Relaxed structures: Nb2AlC

A uniaxial stress strained Nb2AlC along [11-20]. Positive strain is tensile. The atoms and the rest of the lattice relaxed, so that the only stress is the imposed one.

Nb2AlC (P63/mmc), +1.2% uniaxial strain along [11-20], relaxed in r2SCAN (VASP):
{"group": "Cmcm", "cell": {"a": 3.139, "b": 5.363, "c": 13.882}, "sites": [["Al", "4c", 0, 0.3302, 0.75], ["C", "4a", 0, 0, 0], ["Nb", "8f", 0, 0.3339, 0.0896]]}

Nb2AlC (P63/mmc), +1.2% uniaxial strain along [11-20], relaxed in PBEsol (Quantum ESPRESSO):
{"group": "Cmcm", "cell": {"a": 3.126, "b": 5.338, "c": 13.781}, "sites": [["Al", "4c", 0, 0.33, 0.75], ["C", "4a", 0, 0, 0], ["Nb", "8f", 0, 0.334, 0.089]]}

Nb2AlC (P63/mmc), +2.4% uniaxial strain along [11-20], relaxed in r2SCAN (VASP):
{"group": "Cmcm", "cell": {"a": 3.176, "b": 5.347, "c": 13.832}, "sites": [["Al", "4c", 0, 0.3268, 0.75], ["C", "4a", 0, 0, 0], ["Nb", "8f", 0, 0.3345, 0.0895]]}

Nb2AlC (P63/mmc), +2.4% uniaxial strain along [11-20], relaxed in PBEsol (Quantum ESPRESSO):
{"group": "Cmcm", "cell": {"a": 3.163, "b": 5.327, "c": 13.728}, "sites": [["Al", "4c", 0, 0.3268, 0.75], ["C", "4a", 0, 0, 0], ["Nb", "8f", 0, 0.3346, 0.0888]]}

Nb2AlC (P63/mmc), +3.6% uniaxial strain along [11-20], relaxed in r2SCAN (VASP):
{"group": "Cmcm", "cell": {"a": 3.214, "b": 5.329, "c": 13.787}, "sites": [["Al", "4c", 0, 0.3234, 0.75], ["C", "4a", 0, 0, 0], ["Nb", "8f", 0, 0.3351, 0.0894]]}

Nb2AlC (P63/mmc), +3.6% uniaxial strain along [11-20], relaxed in PBEsol (Quantum ESPRESSO):
{"group": "Cmcm", "cell": {"a": 3.2, "b": 5.315, "c": 13.676}, "sites": [["Al", "4c", 0, 0.3236, 0.75], ["C", "4a", 0, 0, 0], ["Nb", "8f", 0, 0.3352, 0.0887]]}

Nb2AlC (P63/mmc), +3.6% uniaxial strain along [11-20], other dimensions held, relaxed in r2SCAN (VASP):
{"group": "Cmcm", "cell": {"a": 3.214, "b": 5.373, "c": 13.939}, "sites": [["Al", "4c", 0, 0.3258, 0.75], ["C", "4a", 0, 0, 0], ["Nb", "8f", 0, 0.3346, 0.0887]]}

Nb2AlC (P63/mmc), +3.6% uniaxial strain along [11-20], other dimensions held, relaxed in PBEsol (Quantum ESPRESSO):
{"group": "Cmcm", "cell": {"a": 3.2, "b": 5.351, "c": 13.834}, "sites": [["Al", "4c", 0, 0.3256, 0.75], ["C", "4a", 0, 0, 0], ["Nb", "8f", 0, 0.3348, 0.088]]}
